Relaxed structures: NbMnIrAl

The amount of Ga in NbMnIrAl was varied, by putting it in place of one Al atom in cells of 32 and 16 atoms. In each cell the atoms and the lattice relaxed.

NbMnIrAl (F-43m), relaxed in PBEsol+SOC (VASP):
{"group": "F-43m", "cell": {"a": 6.069}, "sites": [["Al", "4b", 0, 0, 0.5], ["Ir", "4d", 0.25, 0.25, 0.75], ["Mn", "4c", 0.25, 0.25, 0.25], ["Nb", "4a", 0, 0, 0]]}

Ga substituting for Al in NbMnIrAl (F-43m), 12.5% Ga, relaxed in r2SCAN (our DFT code):
{"group": "F-43m", "cell": {"a": 12.175}, "sites": [["Al", "4c", 0.25, 0.25, 0.25], ["Al", "24f", 0, 0, 0.2503], ["Ga", "4d", 0.25, 0.25, 0.75], ["Ir", "16e", 0.1241, 0.1241, 0.8759], ["Ir", "16e", 0.1252, 0.1252, 0.3748], ["Mn", "16e", 0.1246, 0.1246, 0.6246], ["Mn", "16e", 0.1254, 0.1254, 0.1254], ["Nb", "4a", 0, 0, 0], ["Nb", "4b", 0, 0, 0.5], ["Nb", "24g", 0.0004, 0.25, 0.75]]}

Ga substituting for Al in NbMnIrAl (F-43m), 12.5% Ga, relaxed in PBEsol (our DFT code):
{"group": "F-43m", "cell": {"a": 12.113}, "sites": [["Al", "4c", 0.25, 0.25, 0.25], ["Al", "24f", 0, 0, 0.2503], ["Ga", "4d", 0.25, 0.25, 0.75], ["Ir", "16e", 0.1242, 0.1242, 0.8758], ["Ir", "16e", 0.1251, 0.1251, 0.3749], ["Mn", "16e", 0.1247, 0.1247, 0.6247], ["Mn", "16e", 0.1254, 0.1254, 0.1254], ["Nb", "4a", 0, 0, 0], ["Nb", "4b", 0, 0, 0.5], ["Nb", "24g", 0.0004, 0.25, 0.75]]}

Ga substituting for Al in NbMnIrAl (F-43m), 12.5% Ga, relaxed in HSE06 (our DFT code):
{"group": "F-43m", "cell": {"a": 12.148}, "sites": [["Al", "4c", 0.25, 0.25, 0.25], ["Al", "24f", 0, 0, 0.2502], ["Ga", "4d", 0.25, 0.25, 0.75], ["Ir", "16e", 0.1242, 0.1242, 0.8758], ["Ir", "16e", 0.1252, 0.1252, 0.3748], ["Mn", "16e", 0.1245, 0.1245, 0.6245], ["Mn", "16e", 0.1253, 0.1253, 0.1253], ["Nb", "4a", 0, 0, 0], ["Nb", "4b", 0, 0, 0.5], ["Nb", "24g", 0.0003, 0.25, 0.75]]}

Ga substituting for Al in NbMnIrAl (F-43m), 25% Ga, relaxed in r2SCAN (our DFT code):
{"group": "P-43m", "cell": {"a": 6.088}, "sites": [["Al", "3d", 0, 0, 0.5], ["Ga", "1b", 0.5, 0.5, 0.5], ["Ir", "4e", 0.2486, 0.2486, 0.2486], ["Mn", "4e", 0.25, 0.25, 0.75], ["Nb", "1a", 0, 0, 0], ["Nb", "3c", 0, 0.5, 0.5]]}

Ga substituting for Al in NbMnIrAl (F-43m), 25% Ga, relaxed in PBEsol (our DFT code):
{"group": "P-43m", "cell": {"a": 6.057}, "sites": [["Al", "3d", 0, 0, 0.5], ["Ga", "1b", 0.5, 0.5, 0.5], ["Ir", "4e", 0.2486, 0.2486, 0.2486], ["Mn", "4e", 0.2501, 0.2501, 0.7499], ["Nb", "1a", 0, 0, 0], ["Nb", "3c", 0, 0.5, 0.5]]}

Ga substituting for Al in NbMnIrAl (F-43m), 25% Ga, relaxed in PBEsol+SOC (VASP):
{"group": "P-43m", "cell": {"a": 6.07}, "sites": [["Al", "3d", 0, 0, 0.5], ["Ga", "1b", 0.5, 0.5, 0.5], ["Ir", "4e", 0.2487, 0.2487, 0.2487], ["Mn", "4e", 0.25, 0.25, 0.75], ["Nb", "1a", 0, 0, 0], ["Nb", "3c", 0, 0.5, 0.5]]}

Ga substituting for Al in NbMnIrAl (F-43m), 25% Ga, relaxed in HSE06 (our DFT code):
{"group": "P-43m", "cell": {"a": 6.076}, "sites": [["Al", "3d", 0, 0, 0.5], ["Ga", "1b", 0.5, 0.5, 0.5], ["Ir", "4e", 0.2486, 0.2486, 0.2486], ["Mn", "4e", 0.2497, 0.2497, 0.7503], ["Nb", "1a", 0, 0, 0], ["Nb", "3c", 0, 0.5, 0.5]]}
